Relaxed structures: Ba3Sn2

In Ba3Sn2, every Sn atom was replaced by Si or Pb. Each began in the structure of Ba3Sn2, and the atoms and the lattice relaxed within its symmetry.

Ba3Sn2 (P43212), relaxed in LDA (GPAW):
{"group": "P4_32_12", "cell": {"a": 6.461, "c": 17.614}, "sites": [["Ba", "4a", 0.1733, 0.8267, 0.75], ["Ba", "8b", 0.0834, 0.6619, 0.366], ["Sn", "8b", 0.0868, 0.8275, 0.9523]]}

Ba3Si2 (P43212), relaxed in LDA (GPAW):
{"group": "P4_32_12", "cell": {"a": 6.126, "c": 16.718}, "sites": [["Ba", "4a", 0.1624, 0.8376, 0.75], ["Ba", "8b", 0.0768, 0.6466, 0.3645], ["Si", "8b", 0.078, 0.8572, 0.956]]}

Ba3Pb2 (P43212), relaxed in LDA (GPAW):
{"group": "P4_32_12", "cell": {"a": 6.538, "c": 17.761}, "sites": [["Ba", "4a", 0.1776, 0.8224, 0.75], ["Ba", "8b", 0.0871, 0.6667, 0.3652], ["Pb", "8b", 0.0914, 0.8194, 0.9511]]}

Ba3Pb2 (P43212), held on the lattice of Ba3Sn2, relaxed in LDA (GPAW):
{"group": "P4_32_12", "cell": {"a": 6.461, "c": 17.614}, "sites": [["Ba", "4a", 0.1773, 0.8227, 0.75], ["Ba", "8b", 0.0868, 0.6684, 0.3658], ["Pb", "8b", 0.0914, 0.8179, 0.9511]]}
